Relaxed structures: MgGa2SiO6

In MgGa2SiO6 at 3 GPa, every Ga atom was replaced by Al or Sc. Each began in the structure of MgGa2SiO6, and the atoms and the lattice relaxed at 3 GPa within its symmetry.

MgGa2SiO6 (P-6m2), at 3 GPa, relaxed in PBE+rVV10L (VASP):
{"group": "P-6m2", "cell": {"a": 3.174, "c": 11.561}, "sites": [["Ga", "2g", 0, 0, 0.243], ["Mg", "1c", "1/3", "2/3", 0], ["O", "1a", 0, 0, 0], ["O", "1b", 0, 0, 0.5], ["O", "2h", "1/3", "2/3", 0.1895], ["O", "2i", "2/3", "1/3", 0.3548], ["Si", "1f", "2/3", "1/3", 0.5]]}

MgAl2SiO6 (P-6m2), at 3 GPa, relaxed in PBE (Quantum ESPRESSO):
{"group": "P-6m2", "cell": {"a": 3.107, "c": 11.473}, "sites": [["Al", "2g", 0, 0, 0.2431], ["Mg", "1c", "1/3", "2/3", 0], ["O", "1a", 0, 0, 0], ["O", "1b", 0, 0, 0.5], ["O", "2h", "1/3", "2/3", 0.195], ["O", "2i", "2/3", "1/3", 0.3536], ["Si", "1f", "2/3", "1/3", 0.5]]}

MgAl2SiO6 (P-6m2), at 3 GPa, relaxed in PBE+rVV10L (VASP):
{"group": "P-6m2", "cell": {"a": 3.109, "c": 11.389}, "sites": [["Al", "2g", 0, 0, 0.2412], ["Mg", "1c", "1/3", "2/3", 0], ["O", "1a", 0, 0, 0], ["O", "1b", 0, 0, 0.5], ["O", "2h", "1/3", "2/3", 0.1931], ["O", "2i", "2/3", "1/3", 0.3523], ["Si", "1f", "2/3", "1/3", 0.5]]}

MgSc2SiO6 (P-6m2), at 3 GPa, relaxed in PBE (Quantum ESPRESSO):
{"group": "P-6m2", "cell": {"a": 3.334, "c": 11.162}, "sites": [["Mg", "1c", "1/3", "2/3", 0], ["O", "1a", 0, 0, 0], ["O", "1b", 0, 0, 0.5], ["O", "2h", "1/3", "2/3", 0.1845], ["O", "2i", "2/3", "1/3", 0.3527], ["Sc", "2g", 0, 0, 0.2382], ["Si", "1f", "2/3", "1/3", 0.5]]}

MgSc2SiO6 (P-6m2), at 3 GPa, relaxed in PBE+rVV10L (VASP):
{"group": "P-6m2", "cell": {"a": 3.335, "c": 11.12}, "sites": [["Mg", "1c", "1/3", "2/3", 0], ["O", "1a", 0, 0, 0], ["O", "1b", 0, 0, 0.5], ["O", "2h", "1/3", "2/3", 0.1836], ["O", "2i", "2/3", "1/3", 0.352], ["Sc", "2g", 0, 0, 0.2375], ["Si", "1f", "2/3", "1/3", 0.5]]}
